Relaxed structures: Mo2GaC

Biaxial strain was applied to Mo2GaC in the (0001) plane. Positive strain is tensile. Indices refer to the conventional cell of the ordered crystal (P63/mmc). The atoms and the rest of the lattice relaxed, so that the only stress is the imposed one.

Mo2GaC (P63/mmc), -2.4% biaxial strain in the (0001) plane, relaxed in r2SCAN (VASP):
{"group": "P6_3/mmc", "cell": {"a": 2.987, "c": 13.443}, "sites": [["C", "2a", 0, 0, 0], ["Ga", "2d", "1/3", "2/3", 0.75], ["Mo", "4f", "1/3", "2/3", 0.0906]]}

Mo2GaC (P63/mmc), -2.4% biaxial strain in the (0001) plane, relaxed in PBEsol (GPAW):
{"group": "P6_3/mmc", "cell": {"a": 2.958, "c": 13.424}, "sites": [["C", "2a", 0, 0, 0], ["Ga", "2d", "1/3", "2/3", 0.75], ["Mo", "4f", "1/3", "2/3", 0.0906]]}

Mo2GaC (P63/mmc), -1.2% biaxial strain in the (0001) plane, relaxed in r2SCAN (VASP):
{"group": "P6_3/mmc", "cell": {"a": 3.024, "c": 13.264}, "sites": [["C", "2a", 0, 0, 0], ["Ga", "2d", "1/3", "2/3", 0.75], ["Mo", "4f", "1/3", "2/3", 0.0898]]}

Mo2GaC (P63/mmc), -1.2% biaxial strain in the (0001) plane, relaxed in PBEsol (GPAW):
{"group": "P6_3/mmc", "cell": {"a": 2.995, "c": 13.254}, "sites": [["C", "2a", 0, 0, 0], ["Ga", "2d", "1/3", "2/3", 0.75], ["Mo", "4f", "1/3", "2/3", 0.0898]]}

Mo2GaC (P63/mmc), +1.2% biaxial strain in the (0001) plane, relaxed in r2SCAN (VASP):
{"group": "P6_3/mmc", "cell": {"a": 3.097, "c": 12.902}, "sites": [["C", "2a", 0, 0, 0], ["Ga", "2d", "1/3", "2/3", 0.75], ["Mo", "4f", "1/3", "2/3", 0.0884]]}

Mo2GaC (P63/mmc), +1.2% biaxial strain in the (0001) plane, relaxed in PBEsol (GPAW):
{"group": "P6_3/mmc", "cell": {"a": 3.068, "c": 12.9}, "sites": [["C", "2a", 0, 0, 0], ["Ga", "2d", "1/3", "2/3", 0.75], ["Mo", "4f", "1/3", "2/3", 0.0883]]}

Mo2GaC (P63/mmc), +2.4% biaxial strain in the (0001) plane, relaxed in r2SCAN (VASP):
{"group": "P6_3/mmc", "cell": {"a": 3.134, "c": 12.717}, "sites": [["C", "2a", 0, 0, 0], ["Ga", "2d", "1/3", "2/3", 0.75], ["Mo", "4f", "1/3", "2/3", 0.0882]]}

Mo2GaC (P63/mmc), +2.4% biaxial strain in the (0001) plane, relaxed in PBEsol (GPAW):
{"group": "P6_3/mmc", "cell": {"a": 3.104, "c": 12.727}, "sites": [["C", "2a", 0, 0, 0], ["Ga", "2d", "1/3", "2/3", 0.75], ["Mo", "4f", "1/3", "2/3", 0.0879]]}

Mo2GaC (P63/mmc), +2.4% biaxial strain in the (0001) plane, other dimensions held, relaxed in r2SCAN (VASP):
{"group": "P6_3/mmc", "cell": {"a": 3.134, "c": 13.087}, "sites": [["C", "2a", 0, 0, 0], ["Ga", "2d", "1/3", "2/3", 0.75], ["Mo", "4f", "1/3", "2/3", 0.0868]]}

Mo2GaC (P63/mmc), +2.4% biaxial strain in the (0001) plane, other dimensions held, relaxed in PBEsol (GPAW):
{"group": "P6_3/mmc", "cell": {"a": 3.104, "c": 13.079}, "sites": [["C", "2a", 0, 0, 0], ["Ga", "2d", "1/3", "2/3", 0.75], ["Mo", "4f", "1/3", "2/3", 0.0867]]}
